Relaxed structures: Y7Pd2S2

The outermost plane of Y on both faces of a (010) film of Y7Pd2S2 was replaced by La, Gd or Bi. The film has 22 atoms in its cell. They relaxed, at the in-plane lattice that an earlier step gave it.

A (010) film of Y7Pd2S2, about 15 Å thick (on the ordered crystal's own axes), relaxed in PBEsol:
22
Lattice="3.8021 0 0 0 9.1185 0 0 0 27.5749" pbc="T T F"
Pd 1.901 3.743 7.206
Y 0 5.676 7.206
Y 0 2.06 8.313
Y 1.901 8.25 8.322
S 0 6.801 9.946
Y 1.901 4.595 9.975
S 1.901 1.283 10.173
Y 1.901 8.12 11.736
Y 0 2.134 12.041
Y 0 5.501 12.736
Pd 1.901 3.702 13.658
Pd 0 8.261 13.917
Y 1.901 0.942 14.839
Y 1.901 6.693 15.534
Y 0 3.561 15.839
S 0 5.842 17.402
Y 0 0.036 17.6
S 1.901 2.242 17.629
Y 0 3.691 19.253
Y 1.901 6.619 19.261
Y 1.901 1.117 20.369
Pd 0 8.303 20.369

A (010) film of Y7Pd2S2, about 15 Å thick (on the ordered crystal's own axes), relaxed in r2SCAN:
22
Lattice="3.8021 0 0 0 9.1185 0 0 0 27.5749" pbc="T T F"
Y 0 5.682 6.899
Pd 1.901 3.766 7.064
Y 1.901 8.293 8.086
Y 0 2.121 8.206
S 0 6.857 9.766
Y 1.901 4.661 9.873
S 1.901 1.228 10.077
Y 1.901 8.078 11.666
Y 0 2.131 11.988
Y 0 5.428 12.723
Pd 1.901 3.622 13.727
Pd 0 8.182 13.848
Y 1.901 0.869 14.852
Y 1.901 6.69 15.587
Y 0 3.519 15.909
S 0 5.787 17.498
Y 0 0.101 17.702
S 1.901 2.298 17.809
Y 1.901 6.68 19.368
Y 0 3.733 19.489
Pd 0 8.325 20.511
Y 1.901 1.123 20.676

A (010) film of Y7Pd2S2, about 15 Å thick (on the ordered crystal's own axes), with La for the outermost Y, relaxed in PBEsol:
22
Lattice="3.8021 0 0 0 9.1185 0 0 0 26.1553" pbc="T T F"
La 0 5.773 6.278
Pd 1.901 3.792 6.524
Y 0 2.009 7.526
Y 1.901 8.202 7.704
Y 1.901 4.562 9.278
S 0 6.75 9.275
S 1.901 1.333 9.445
Y 1.901 8.125 11.026
Y 0 2.127 11.317
Y 0 5.497 12.04
Pd 1.901 3.697 12.94
Pd 0 8.256 13.215
Y 1.901 0.938 14.115
Y 1.901 6.686 14.839
Y 0 3.566 15.129
S 0 5.892 16.71
Y 0 0.003 16.877
S 1.901 2.191 16.881
Y 0 3.643 18.451
Y 1.901 6.568 18.629
Pd 0 8.351 19.632
La 1.901 1.213 19.877

A (010) film of Y7Pd2S2, about 15 Å thick (on the ordered crystal's own axes), with Bi for the outermost Y, relaxed in PBEsol:
22
Lattice="3.8021 0 0 0 9.1185 0 0 0 26.1553" pbc="T T F"
Bi 0 5.946 5.722
Pd 1.901 4.195 6.732
Y 0 2.159 7.418
Y 1.901 7.787 7.615
S 1.901 0.986 9.238
Y 1.901 4.699 9.287
S 0 6.827 9.533
Y 0 2.095 11.122
Y 1.901 8.12 11.113
Y 0 5.477 12.111
Pd 1.901 3.575 12.753
Pd 0 8.134 13.402
Y 1.901 0.918 14.045
Y 0 3.561 15.043
Y 1.901 6.654 15.033
S 1.901 2.268 16.622
Y 0 0.14 16.868
S 0 5.545 16.917
Y 0 3.228 18.54
Y 1.901 6.718 18.738
Pd 0 8.755 19.423
Bi 1.901 1.387 20.433

A (010) film of Y7Pd2S2, about 15 Å thick (on the ordered crystal's own axes), with Bi for the outermost Y, relaxed in r2SCAN:
22
Lattice="3.8021 0 0 0 9.1185 0 0 0 26.1553" pbc="T T F"
Bi 0 5.993 5.5
Pd 1.901 4.254 6.598
Y 0 2.171 7.263
Y 1.901 7.811 7.427
S 1.901 0.997 9.149
Y 1.901 4.669 9.178
S 0 6.832 9.425
Y 0 2.089 11.079
Y 1.901 8.108 11.059
Y 0 5.426 12.076
Pd 1.901 3.516 12.807
Pd 0 8.075 13.348
Y 1.901 0.867 14.08
Y 0 3.549 15.096
Y 1.901 6.649 15.076
S 1.901 2.273 16.731
Y 0 0.11 16.977
S 0 5.556 17.007
Y 0 3.252 18.729
Y 1.901 6.73 18.892
Pd 0 8.813 19.557
Bi 1.901 1.434 20.655
